Relaxed structures: ScCuS2

In ScCuS2, every Cu atom was replaced by Li, Ag or Au. Each began in the structure of ScCuS2, and the atoms and the lattice relaxed within its symmetry.

ScCuS2 (P3m1), relaxed in HISS+SOC (our DFT code):
{"group": "P3m1", "cell": {"a": 3.736, "c": 6.09}, "sites": [["Cu", "1b", "1/3", "2/3", 0.4047], ["S", "1b", "1/3", "2/3", 0.7768], ["S", "1c", "2/3", "1/3", 0.2447], ["Sc", "1a", 0, 0, 0.9942]]}

ScCuS2 (P3m1), relaxed in optB88-vdW (CP2K):
{"group": "P3m1", "cell": {"a": 3.749, "c": 6.044}, "sites": [["Cu", "1b", "1/3", "2/3", 0.3974], ["S", "1b", "1/3", "2/3", 0.7747], ["S", "1c", "2/3", "1/3", 0.2516], ["Sc", "1a", 0, 0, 0.9967]]}

ScLiS2 (P3m1), relaxed in r2SCAN (our DFT code):
{"group": "P3m1", "cell": {"a": 3.733, "c": 6.479}, "sites": [["Li", "1b", "1/3", "2/3", 0.4165], ["S", "1b", "1/3", "2/3", 0.7846], ["S", "1c", "2/3", "1/3", 0.2286], ["Sc", "1a", 0, 0, 0.9907]]}

ScLiS2 (P3m1), relaxed in HSE06 (our DFT code):
{"group": "P3m1", "cell": {"a": 3.727, "c": 6.473}, "sites": [["Li", "1b", "1/3", "2/3", 0.4168], ["S", "1b", "1/3", "2/3", 0.7847], ["S", "1c", "2/3", "1/3", 0.2283], ["Sc", "1a", 0, 0, 0.9906]]}

ScLiS2 (P3m1), relaxed in HISS+SOC (our DFT code):
{"group": "P3m1", "cell": {"a": 3.725, "c": 6.465}, "sites": [["Li", "1b", "1/3", "2/3", 0.4181], ["S", "1b", "1/3", "2/3", 0.785], ["S", "1c", "2/3", "1/3", 0.227], ["Sc", "1a", 0, 0, 0.9902]]}

ScAgS2 (P3m1), relaxed in HISS+SOC (our DFT code):
{"group": "P3m1", "cell": {"a": 3.777, "c": 6.788}, "sites": [["Ag", "1b", "1/3", "2/3", 0.4343], ["S", "1b", "1/3", "2/3", 0.794], ["S", "1c", "2/3", "1/3", 0.2039], ["Sc", "1a", 0, 0, 0.9882]]}

ScAuS2 (P3m1), unstable to distortion according to a learned potential, relaxed in r2SCAN (our DFT code):
{"group": "P3m1", "cell": {"a": 3.781, "c": 6.675}, "sites": [["Au", "1b", "1/3", "2/3", 0.4401], ["S", "1b", "1/3", "2/3", 0.787], ["S", "1c", "2/3", "1/3", 0.2047], ["Sc", "1a", 0, 0, 0.9887]]}

ScAuS2 (P3m1), unstable to distortion according to a learned potential, relaxed in PBEsol (our DFT code):
{"group": "P3m1", "cell": {"a": 3.795, "c": 6.382}, "sites": [["Au", "1b", "1/3", "2/3", 0.4228], ["S", "1b", "1/3", "2/3", 0.788], ["S", "1c", "2/3", "1/3", 0.2148], ["Sc", "1a", 0, 0, 0.9948]]}

ScAuS2 (P3m1), unstable to distortion according to a learned potential, relaxed in r2SCAN+D3(BJ)-ATM (our DFT code):
{"group": "P3m1", "cell": {"a": 3.764, "c": 6.65}, "sites": [["Au", "1b", "1/3", "2/3", 0.4392], ["S", "1b", "1/3", "2/3", 0.7866], ["S", "1c", "2/3", "1/3", 0.2056], ["Sc", "1a", 0, 0, 0.9889]]}

ScAuS2 (P3m1), unstable to distortion according to a learned potential, relaxed in HISS+SOC (our DFT code):
{"group": "P3m1", "cell": {"a": 3.782, "c": 6.646}, "sites": [["Au", "1b", "1/3", "2/3", 0.4394], ["S", "1b", "1/3", "2/3", 0.7886], ["S", "1c", "2/3", "1/3", 0.2041], ["Sc", "1a", 0, 0, 0.9883]]}

ScAuS2 (P3m1), unstable to distortion according to a learned potential, relaxed in optB88-vdW (CP2K):
{"group": "P3m1", "cell": {"a": 3.784, "c": 6.705}, "sites": [["Au", "1b", "1/3", "2/3", 0.4386], ["S", "1b", "1/3", "2/3", 0.7886], ["S", "1c", "2/3", "1/3", 0.2034], ["Sc", "1a", 0, 0, 0.9897]]}
